Relaxed structures: Mn2CoNi5

One point defect at a time was put into Mn2CoNi5: Mn vacancy (next to 4 Co and 8 Ni); Mn vacancy (next to 12 Ni). The perfect cell has 32 atoms. Its lattice was held, and the atoms relaxed.

A neutral Mn vacancy (next to 4 Co and 8 Ni) in Mn2CoNi5 (P4/mmm), 32-atom cell, spin-polarized, relaxed in r2SCAN:
{"group": "I4/mmm", "cell": {"a": 7.171, "c": 14.056}, "sites": [["Co", "8h", 0.2379, 0.2379, 0], ["Mn", "2b", 0, 0, 0.5], ["Mn", "4c", 0, 0.5, 0], ["Mn", "4d", 0, 0.5, 0.25], ["Mn", "4e", 0, 0, 0.252], ["Ni", "8f", 0.25, 0.25, 0.25], ["Ni", "16n", 0, 0.2453, 0.1247], ["Ni", "16n", 0, 0.2511, 0.3766]]}

A neutral Mn vacancy (next to 4 Co and 8 Ni) in Mn2CoNi5 (P4/mmm), 32-atom cell, spin-polarized, relaxed in PBEsol:
{"group": "I4/mmm", "cell": {"a": 6.953, "c": 14.116}, "sites": [["Co", "8h", 0.2428, 0.2428, 0], ["Mn", "2b", 0, 0, 0.5], ["Mn", "4c", 0, 0.5, 0], ["Mn", "4d", 0, 0.5, 0.25], ["Mn", "4e", 0, 0, 0.2506], ["Ni", "8f", 0.25, 0.25, 0.25], ["Ni", "16n", 0, 0.2462, 0.1229], ["Ni", "16n", 0, 0.251, 0.3769]]}

A neutral Mn vacancy (next to 12 Ni) in Mn2CoNi5 (P4/mmm), 32-atom cell, spin-polarized, relaxed in r2SCAN:
{"group": "I4/mmm", "cell": {"a": 7.171, "c": 14.056}, "sites": [["Co", "8f", 0.25, 0.25, 0.25], ["Mn", "2b", 0, 0, 0.5], ["Mn", "4c", 0, 0.5, 0], ["Mn", "4d", 0, 0.5, 0.25], ["Mn", "4e", 0, 0, 0.2509], ["Ni", "8h", 0.2457, 0.2457, 0], ["Ni", "16n", 0, 0.2446, 0.1227], ["Ni", "16n", 0, 0.251, 0.376]]}

A neutral Mn vacancy (next to 12 Ni) in Mn2CoNi5 (P4/mmm), 32-atom cell, spin-polarized, relaxed in PBEsol:
{"group": "I4/mmm", "cell": {"a": 6.953, "c": 14.116}, "sites": [["Co", "8f", 0.25, 0.25, 0.25], ["Mn", "2b", 0, 0, 0.5], ["Mn", "4c", 0, 0.5, 0], ["Mn", "4d", 0, 0.5, 0.25], ["Mn", "4e", 0, 0, 0.2504], ["Ni", "8h", 0.2447, 0.2447, 0], ["Ni", "16n", 0, 0.2467, 0.1246], ["Ni", "16n", 0, 0.2512, 0.3753]]}
